Relaxed structures: MgHfIr2

In MgHfIr2, one Mg atom in 8 was replaced by Zn or Cd. All runs used one cell of 32 atoms, in which the atoms and the lattice relaxed.

MgHfIr2 (P4/mmm), relaxed in BEEF-vdW (VASP):
{"group": "P4/mmm", "cell": {"a": 3.245, "c": 6.28}, "sites": [["Hf", "1b", 0, 0, 0.5], ["Ir", "2h", 0.5, 0.5, 0.2502], ["Mg", "1a", 0, 0, 0]]}

MgHfIr2 (P4/mmm), relaxed in r2SCAN+rVV10 (our DFT code):
{"group": "P4/mmm", "cell": {"a": 3.205, "c": 6.202}, "sites": [["Hf", "1b", 0, 0, 0.5], ["Ir", "2h", 0.5, 0.5, 0.2488], ["Mg", "1a", 0, 0, 0]]}

Zn substituting for Mg in MgHfIr2 (P4/mmm), 1 in 8, relaxed in r2SCAN (our DFT code):
{"group": "I4/mmm", "cell": {"a": 9.099, "c": 12.366}, "sites": [["Hf", "4d", 0, 0.5, 0.25], ["Hf", "4e", 0, 0, 0.2473], ["Hf", "8f", 0.25, 0.25, 0.25], ["Ir", "16n", 0, 0.2485, 0.1226], ["Ir", "16n", 0, 0.2496, 0.3755], ["Mg", "2b", 0, 0, 0.5], ["Mg", "4c", 0, 0.5, 0], ["Mg", "8h", 0.2494, 0.2494, 0.5], ["Zn", "2a", 0, 0, 0]]}

Zn substituting for Mg in MgHfIr2 (P4/mmm), 1 in 8, relaxed in PBEsol (our DFT code):
{"group": "I4/mmm", "cell": {"a": 9.071, "c": 12.288}, "sites": [["Hf", "4d", 0, 0.5, 0.25], ["Hf", "4e", 0, 0, 0.2474], ["Hf", "8f", 0.25, 0.25, 0.25], ["Ir", "16n", 0, 0.2482, 0.1227], ["Ir", "16n", 0, 0.2496, 0.3752], ["Mg", "2b", 0, 0, 0.5], ["Mg", "4c", 0, 0.5, 0], ["Mg", "8h", 0.2493, 0.2493, 0.5], ["Zn", "2a", 0, 0, 0]]}

Zn substituting for Mg in MgHfIr2 (P4/mmm), 1 in 8, relaxed in BEEF-vdW (VASP):
{"group": "I4/mmm", "cell": {"a": 9.178, "c": 12.492}, "sites": [["Hf", "4d", 0, 0.5, 0.25], ["Hf", "4e", 0, 0, 0.2474], ["Hf", "8f", 0.25, 0.25, 0.25], ["Ir", "16n", 0, 0.2488, 0.1237], ["Ir", "16n", 0, 0.2496, 0.3747], ["Mg", "2b", 0, 0, 0.5], ["Mg", "4c", 0, 0.5, 0], ["Mg", "8h", 0.2495, 0.2495, 0.5], ["Zn", "2a", 0, 0, 0]]}

Zn substituting for Mg in MgHfIr2 (P4/mmm), 1 in 8, relaxed in r2SCAN+rVV10 (our DFT code):
{"group": "I4/mmm", "cell": {"a": 9.067, "c": 12.324}, "sites": [["Hf", "4d", 0, 0.5, 0.25], ["Hf", "4e", 0, 0, 0.2474], ["Hf", "8f", 0.25, 0.25, 0.25], ["Ir", "16n", 0, 0.2485, 0.1224], ["Ir", "16n", 0, 0.2496, 0.3757], ["Mg", "2b", 0, 0, 0.5], ["Mg", "4c", 0, 0.5, 0], ["Mg", "8h", 0.2494, 0.2494, 0.5], ["Zn", "2a", 0, 0, 0]]}

Cd substituting for Mg in MgHfIr2 (P4/mmm), 1 in 8, relaxed in r2SCAN (our DFT code):
{"group": "I4/mmm", "cell": {"a": 9.129, "c": 12.439}, "sites": [["Cd", "2a", 0, 0, 0], ["Hf", "4d", 0, 0.5, 0.25], ["Hf", "4e", 0, 0, 0.2489], ["Hf", "8f", 0.25, 0.25, 0.25], ["Ir", "16n", 0, 0.2488, 0.3756], ["Ir", "16n", 0, 0.2535, 0.1257], ["Mg", "2b", 0, 0, 0.5], ["Mg", "4c", 0, 0.5, 0], ["Mg", "8h", 0.2495, 0.2495, 0.5]]}

Cd substituting for Mg in MgHfIr2 (P4/mmm), 1 in 8, relaxed in PBEsol (our DFT code):
{"group": "I4/mmm", "cell": {"a": 9.097, "c": 12.366}, "sites": [["Cd", "2a", 0, 0, 0], ["Hf", "4d", 0, 0.5, 0.25], ["Hf", "4e", 0, 0, 0.2487], ["Hf", "8f", 0.25, 0.25, 0.25], ["Ir", "16n", 0, 0.2489, 0.3754], ["Ir", "16n", 0, 0.2532, 0.1257], ["Mg", "2b", 0, 0, 0.5], ["Mg", "4c", 0, 0.5, 0], ["Mg", "8h", 0.2496, 0.2496, 0.5]]}

Cd substituting for Mg in MgHfIr2 (P4/mmm), 1 in 8, relaxed in BEEF-vdW (VASP):
{"group": "I4/mmm", "cell": {"a": 9.205, "c": 12.585}, "sites": [["Cd", "2a", 0, 0, 0], ["Hf", "4d", 0, 0.5, 0.25], ["Hf", "4e", 0, 0, 0.2491], ["Hf", "8f", 0.25, 0.25, 0.25], ["Ir", "16n", 0, 0.2487, 0.3749], ["Ir", "16n", 0, 0.2539, 0.127], ["Mg", "2b", 0, 0, 0.5], ["Mg", "4c", 0, 0.5, 0], ["Mg", "8h", 0.2498, 0.2498, 0.5]]}

Cd substituting for Mg in MgHfIr2 (P4/mmm), 1 in 8, relaxed in r2SCAN+rVV10 (our DFT code):
{"group": "I4/mmm", "cell": {"a": 9.096, "c": 12.398}, "sites": [["Cd", "2a", 0, 0, 0], ["Hf", "4d", 0, 0.5, 0.25], ["Hf", "4e", 0, 0, 0.2488], ["Hf", "8f", 0.25, 0.25, 0.25], ["Ir", "16n", 0, 0.2488, 0.3759], ["Ir", "16n", 0, 0.2534, 0.1254], ["Mg", "2b", 0, 0, 0.5], ["Mg", "4c", 0, 0.5, 0], ["Mg", "8h", 0.2495, 0.2495, 0.5]]}
